LaAu2Zn3 (P6/mmm)

This crystal was modelled from LaRh2Zn3 (P6/mmm) by replacing Rh by Au.

We optimised the atoms and lattice with plane-wave r2SCAN, keeping the symmetry. For comparison we relaxed it with PBEsol.

Computing times, on virtual CPUs of a shared Intel Xeon server
Method | k-points | One run
r2SCAN | 8×8×9 | 47 s on 1 CPU
PBEsol | 8×8×9 | 39 s on 1 CPU
r2SCAN+SOC | 8×8×9 | 90 s on 1 CPU
HSE06 | 7×7×7 | 65 s on 6 CPUs
One run is the wall time to compute the 6-atom cell from scratch, at fixed geometry with those k-points, plus any analysis of its bands, orbitals and charges, which differs between methods.

The plasma energy is the unscreened one, from the bands' slopes on the Fermi surface, which was sampled on a fine grid of its own, and not on the k-mesh. It is not the plasmon's energy, which is shifted by transitions between bands. Among metals that have been measured, Drude fits to optical data mostly come within 10% of such values for simple and noble metals. They are up to about 40% lower for transition metals and their compounds, and lower still for strongly correlated ones. The mean over directions is a root mean square. Spin-orbit coupling can matter with Au: in tests on metals with 5d elements, it lowered the plasma energy by 5% typically and 17% at most. The resistivity is only the part that phonons cause in a perfect, ordered crystal, by the Boltzmann equation with harmonic phonons and no thermal expansion. In tests, half of 74 compounds measured 1.1 to 2 times r2SCAN's value, or 1.2 to 2.1 times PBEsol's, in part from their defects. A quarter measured more, carbides often several times as much, and a few about a third less than was computed. Spin-orbit coupling is left out, and can matter with Au: in tests with Ta, W, Re, Ir and Pt, leaving it out put the resistivity 4 to 36% low. The mean over directions is the inverse of the mean conductivity, and is near a polycrystal's value.

The crystal is hexagonal (P6/mmm). Its primitive cell in extended XYZ format, in Å:
6
Lattice="5.4859 0 0 -2.743 4.751 0 0 0 4.4146" pbc="T T T"
Zn 2.743 0 2.207
Zn 1.371 2.375 2.207
Zn -1.371 2.375 2.207
Au 0 3.167 0
Au 2.743 1.584 0
La 0 0 0

Property | r2SCAN | PBEsol
Formation energy (eV/atom) | −0.539 | −0.505
Volume per atom (Å³) | 19.18 | 18.66
Resistivity from phonons at 300 K (mean over directions), in μΩ cm | 33.7 | 30.1
Drude plasma energy (mean over directions), in eV | 5.43 | 5.23

It has no band gap in r2SCAN. It has none in HSE06 either.

At 0 K, r2SCAN finds no imaginary vibration in a supercell of 72 atoms.